Relaxed structures: TiNbO4

One point defect at a time was put into TiNbO4: O vacancy (next to 1 Nb and 2 Ti); O vacancy (next to 2 Nb and 1 Ti); Ti-on-Nb antisite. The perfect cell has 24 atoms. Its lattice was held, and the atoms relaxed.

TiNbO4 (P-421m), spin-polarized, relaxed in PBE (Quantum ESPRESSO):
{"group": "P-42_1m", "cell": {"a": 4.768, "c": 6.023}, "sites": [["Nb", "2c", 0, 0.5, 0.6317], ["O", "4e", 0.1977, 0.6977, 0.3747], ["O", "4e", 0.1991, 0.6991, 0.8762], ["Ti", "2c", 0, 0.5, 0.122]]}

A neutral Ti-on-Nb antisite in TiNbO4 (P-421m), 24-atom cell, spin-polarized, relaxed in PBE (Quantum ESPRESSO):
24
Lattice="-4.7676 4.7676 0 -4.7676 -4.7676 0 4.7676 0 6.023" pbc="T T T"
Ti -2.384 0 0.713
O -3.837 -1.454 0.752
Ti -7.151 0 0.777
O -5.706 1.445 0.754
O -0.93 1.454 0.752
O -3.829 3.323 0.754
Ti -4.768 -2.384 2.226
Nb -4.768 2.384 2.212
O -3.326 -3.825 2.252
O -6.209 -0.942 2.252
O -1.448 -0.936 2.258
O -3.32 0.936 2.258
O -0.936 -3.319 3.766
O -3.835 -1.451 3.763
O 0.936 -1.448 3.766
Nb -2.384 0 3.806
Nb 2.384 0 3.761
O -0.933 1.451 3.763
Ti 0 2.384 5.21
O -1.443 -0.941 5.269
O -3.325 0.941 5.269
O 1.442 0.942 5.289
O -1.442 3.826 5.289
Ti 0 -2.384 5.365
